Relaxed structures: Cu2HgSiS4

In Cu2HgSiS4, one S atom in 16 (site 3 of 3) was replaced by Sb or Te. All runs used one cell of 32 atoms, in which the atoms and the lattice relaxed.

Sb substituting for S (site 3 of 3) in Cu2HgSiS4 (Pmn21), 1 in 16, spin-polarized, relaxed in HSE06:
32
Lattice="-0.0241 6.6034 6.362 0.0076 -6.5202 6.2768 7.7395 0.0229 6.3093" pbc="T T T"
S 0.006 1.954 2.121
Cu 2.046 1.122 2.78
S 3.927 -1.899 5.263
Sb 1.741 0.895 5.33
Cu 1.985 -1.458 6.427
Cu 5.803 -1.034 6.351
Hg 3.731 2.306 6.385
S 2.164 5.463 8.609
S 2.143 -1.024 8.68
S 5.596 -0.977 8.671
S 3.937 -4.081 8.864
S 3.915 2.444 8.961
Hg 7.739 -2.202 9.477
Si 3.889 -2.008 9.472
Cu 1.943 1.237 9.456
Cu 5.822 1.208 9.548
Si 3.884 4.505 9.482
S 3.905 -1.799 11.59
S 6.013 -5.389 11.8
S 1.678 1.156 11.812
S 5.912 1.193 11.888
S 7.717 -2.327 12.033
S 7.655 4.325 12.092
Si 7.716 -4.414 12.554
Cu 1.916 -1.104 12.552
Cu 5.83 -1.042 12.659
Si 7.618 2.248 12.676
Hg 3.779 2.337 12.657
S 7.698 2.06 14.82
S 5.593 -0.955 14.989
Hg 7.694 -2.224 15.826
Cu 5.79 1.245 15.854

Sb substituting for S (site 3 of 3) in Cu2HgSiS4 (Pmn21), 1 in 16, spin-polarized, relaxed in PBEsol:
32
Lattice="-0.0032 6.4763 6.2859 0.002 -6.403 6.2103 7.648 0.0337 6.2473" pbc="T T T"
S 0.01 1.872 2.116
Hg 0.021 -2.171 3.153
S 3.895 -1.831 5.246
Sb 1.729 0.838 5.225
Cu 5.728 -0.997 6.294
Hg 3.647 2.288 6.337
Cu 1.973 -1.435 6.361
S 2.151 5.396 8.461
S 2.11 -0.984 8.562
S 5.554 -0.913 8.555
S 3.918 -4.057 8.79
Cu 2.04 -5.282 8.946
S 3.878 2.343 8.885
Cu 1.935 1.186 9.34
Si 3.858 -1.963 9.378
Si 3.861 4.427 9.374
Cu 5.772 1.196 9.454
S 3.88 -1.724 11.507
S 5.891 -5.308 11.642
S 1.669 1.081 11.623
S 5.828 1.155 11.732
S 7.627 -2.227 11.937
S 7.58 4.312 11.995
Si 7.601 -4.34 12.411
Cu 1.901 -1.085 12.406
Cu 5.783 -0.996 12.524
Si 7.546 2.205 12.542
Hg 3.694 2.286 12.541
S 7.633 1.995 14.7
S 5.563 -0.907 14.794
Hg 7.62 -2.194 15.686
Cu 5.751 1.207 15.672

Sb substituting for S (site 3 of 3) in Cu2HgSiS4 (Pmn21), 1 in 16, spin-polarized, relaxed in r2SCAN:
32
Lattice="-0.0138 6.5318 6.3411 0.0087 -6.4536 6.2604 7.721 0.0259 6.2977" pbc="T T T"
S 0.012 1.895 2.112
Cu 2.053 1.127 2.776
Hg 0.013 -2.181 3.176
S 3.924 -1.865 5.269
Sb 1.734 0.877 5.283
Cu 5.775 -1.015 6.339
Cu 1.986 -1.421 6.4
Hg 3.686 2.273 6.407
S 2.181 5.426 8.547
S 2.147 -1.001 8.634
S 5.587 -0.937 8.627
S 3.95 -4.064 8.862
S 3.918 2.389 8.975
Cu 1.947 1.204 9.419
Si 3.891 -1.975 9.453
Cu 5.829 1.199 9.528
Si 3.89 4.467 9.46
S 3.907 -1.745 11.572
S 5.984 -5.347 11.741
S 1.668 1.109 11.733
S 5.909 1.161 11.835
S 7.701 -2.278 12.035
S 7.64 4.32 12.1
Si 7.686 -4.383 12.515
Cu 1.918 -1.096 12.513
Cu 5.827 -1.029 12.629
Hg 3.75 2.272 12.637
Si 7.608 2.222 12.65
S 7.698 2.012 14.798
S 5.594 -0.927 14.925
Hg 7.688 -2.203 15.813
Cu 5.796 1.226 15.801

Te substituting for S (site 3 of 3) in Cu2HgSiS4 (Pmn21), 1 in 16, relaxed in HSE06:
32
Lattice="-0.0318 6.5766 6.3402 0.007 -6.5634 6.3267 7.6947 -0.0165 6.3183" pbc="T T T"
S -0.008 1.931 2.092
Cu 2.005 1.145 2.882
Hg 0.009 -2.23 3.195
S 3.878 -1.953 5.273
Te 1.754 0.957 5.424
Cu 1.936 -1.404 6.447
Cu 5.748 -1.096 6.371
Hg 3.898 2.341 6.392
S 2.133 5.458 8.62
S 2.121 -1.099 8.721
S 5.557 -1.037 8.693
S 3.914 -4.148 8.857
S 3.856 2.39 8.939
Si 3.861 -2.093 9.484
Cu 1.915 1.151 9.469
Cu 5.766 1.155 9.539
Si 3.839 4.462 9.475
S 3.864 -1.889 11.616
S 5.976 -5.502 11.823
S 1.658 1.068 11.818
S 5.896 1.093 11.879
S 7.672 -2.418 12.063
S 7.6 4.246 12.091
Si 7.677 -4.493 12.595
Cu 1.895 -1.169 12.618
Hg 3.752 2.283 12.646
Cu 5.789 -1.136 12.696
Si 7.545 2.19 12.698
S 7.645 1.98 14.827
S 5.559 -1.067 15.022
Cu 5.735 1.142 15.85
Hg 7.664 -2.344 15.864

Te substituting for S (site 3 of 3) in Cu2HgSiS4 (Pmn21), 1 in 16, relaxed in PBEsol:
32
Lattice="-0.0261 6.4582 6.2663 0.0079 -6.4426 6.2502 7.6056 -0.0123 6.2471" pbc="T T T"
S -0.003 1.852 2.096
Cu 1.993 1.118 2.83
Hg 0.007 -2.183 3.172
S 3.843 -1.884 5.249
Te 1.753 0.924 5.335
Cu 5.68 -1.061 6.301
Hg 3.858 2.329 6.344
Cu 1.928 -1.394 6.371
S 2.097 5.39 8.477
S 2.077 -1.054 8.586
S 5.507 -0.975 8.559
S 3.885 -4.127 8.773
S 3.815 2.29 8.866
Si 3.818 -2.047 9.371
Cu 1.9 1.114 9.352
Cu 5.712 1.139 9.433
Si 3.798 4.388 9.365
S 3.82 -1.796 11.511
S 5.88 -5.423 11.649
S 1.65 1.012 11.632
S 5.82 1.042 11.709
S 7.582 -2.314 11.95
S 7.515 4.24 11.98
Si 7.581 -4.413 12.442
Cu 1.872 -1.133 12.464
Cu 5.728 -1.106 12.545
Hg 3.697 2.231 12.514
Si 7.461 2.159 12.555
S 7.573 1.909 14.695
S 5.514 -1.009 14.81
Hg 7.567 -2.307 15.702
Cu 5.685 1.114 15.66

Te substituting for S (site 3 of 3) in Cu2HgSiS4 (Pmn21), 1 in 16, relaxed in r2SCAN:
32
Lattice="-0.0301 6.5089 6.3209 0.0085 -6.4924 6.3038 7.6727 -0.0146 6.2991" pbc="T T T"
S -0.002 1.873 2.091
Cu 2.01 1.132 2.857
Hg 0.009 -2.185 3.202
S 3.872 -1.914 5.271
Te 1.754 0.947 5.381
Cu 1.941 -1.39 6.418
Cu 5.724 -1.076 6.351
Hg 3.883 2.325 6.402
S 5.539 -0.995 8.636
S 2.134 5.421 8.559
S 2.113 -1.071 8.661
S 3.918 -4.13 8.853
S 3.848 2.334 8.947
Cu 1.912 1.129 9.434
Si 3.831 4.425 9.449
Si 3.851 -2.056 9.451
Cu 5.761 1.147 9.513
S 3.851 -1.822 11.584
S 1.645 1.033 11.741
S 5.952 -5.457 11.755
S 5.886 1.063 11.818
S 7.65 -2.362 12.056
S 7.576 4.243 12.09
Si 7.649 -4.454 12.55
Cu 1.889 -1.148 12.572
Hg 3.726 2.23 12.625
Cu 5.773 -1.124 12.653
Si 7.522 2.17 12.667
S 7.633 1.932 14.798
S 5.544 -1.031 14.945
Hg 7.638 -2.315 15.838
Cu 5.731 1.127 15.795
